Tetragonal Gd2Pt3Ga10 from first principles

The starting structure is that of Tm2Os3Ga10 (P4/mbm), with Tm replaced by Gd, and Os replaced by Pt.

Method
VASP relaxed the atoms and the lattice in PBE+U, with PBE PAW potentials (Ga_d, Gd, Pt), a 520 eV cutoff, Gaussian smearing of 0.1 eV, U = 6 eV on Gd f and 3×3×4 k-points along the computed cell's own vectors. The spins are collinear and spin–orbit coupling is left out, so no moment has an orbital part. An atom's moment is the part within a sphere round it, so the atoms' moments needn't add up to the cell's. In a test, a search of spin orders like the one below ended with antiparallel spins for three in four known antiferromagnets, and with parallel ones for seven in eight ferromagnets.

Computing times, on virtual CPUs of a shared Intel Xeon server
Method | k-points | Work | Runs | Total CPU time
PBE+U (VASP) | 3×3×4 | 1 cell of 30 atoms, relaxed | 8 | 37 h
A total includes any relaxation, mostly from another method's geometry, and further runs for band edges, spin states, other properties or references, whose cells and meshes can differ.

The PBE+U formation energy is against the pure elements, each relaxed by the same method, and has no fitted corrections. In a test on known compounds, such values lay typically 0.05 eV per atom from measured enthalpies, and over 0.18 in one case of ten. It doesn't show whether the crystal is stable against other compounds.

Structure
The crystal is tetragonal (P4/mbm). Its 30-atom cell in JSON:
{"lattice_angstrom": [[8.9792, 0.0, 0.0], [0.0, 8.9792, 0.0], [0.0, 0.0, 6.8071]], "species": ["Ga", "Ga", "Ga", "Ga", "Ga", "Ga", "Ga", "Ga", "Ga", "Ga", "Ga", "Ga", "Ga", "Ga", "Ga", "Ga", "Ga", "Ga", "Ga", "Ga", "Gd", "Gd", "Gd", "Gd", "Pt", "Pt", "Pt", "Pt", "Pt", "Pt"], "fractional": [[0.5, 0.0, 0.2963], [0.5, 0.0, 0.7037], [0.2936, 0.5646, 0.7108], [0.0, 0.5, 0.2963], [0.0, 0.5, 0.7037], [0.0646, 0.7936, 0.7108], [0.2064, 0.0646, 0.2892], [0.0646, 0.7936, 0.2892], [0.7064, 0.4354, 0.7108], [0.2064, 0.0646, 0.7108], [0.9354, 0.2064, 0.7108], [0.7064, 0.4354, 0.2892], [0.5646, 0.7064, 0.2892], [0.9354, 0.2064, 0.2892], [0.5646, 0.7064, 0.7108], [0.7936, 0.9354, 0.2892], [0.4354, 0.2936, 0.7108], [0.7936, 0.9354, 0.7108], [0.4354, 0.2936, 0.2892], [0.2936, 0.5646, 0.2892], [0.1662, 0.3338, 0.0], [0.6662, 0.1662, 0.0], [0.8338, 0.6662, 0.0], [0.3338, 0.8338, 0.0], [0.1833, 0.3167, 0.5], [0.3167, 0.8167, 0.5], [0.8167, 0.6833, 0.5], [0.0, 0.0, 0.0], [0.6833, 0.1833, 0.5], [0.5, 0.5, 0.0]]}

Spin moments in μB, in the same order of atoms:
PBE+U: 0.00 0.00 0.00 0.00 0.00 0.01 0.00 0.01 0.00 0.00 −0.01 0.00 0.01 −0.01 0.01 0.00 −0.01 0.00 −0.01 0.00 6.94 6.94 −6.94 −6.94 0.00 0.00 0.00 0.00 0.00 0.00

Results
Net spin moment of the 30-atom cell: PBE+U gives 0.00 μB
Formation energy: PBE+U gives −0.527 eV/atom
Volume: PBE+U gives 18.29 Å³ per atom

In PBE+U the state given has antiparallel spins that cancel, and no gap or one of under 0.1 eV. Its spins started with sizes of 7 μB on Gd. The crystal was first relaxed from a start with parallel spins, and two other patterns of signs were then tried at that geometry. The lower lay 2 meV per atom of Gd below the first state, so it was relaxed in its turn and is the one given. The first had parallel spins, with a net moment of 28.78 μB for this cell. So small a difference leaves the true order open. The relaxation kept the symmetry of the atoms and their starting spins. Any distortions of under 0.02 Å were then averaged out.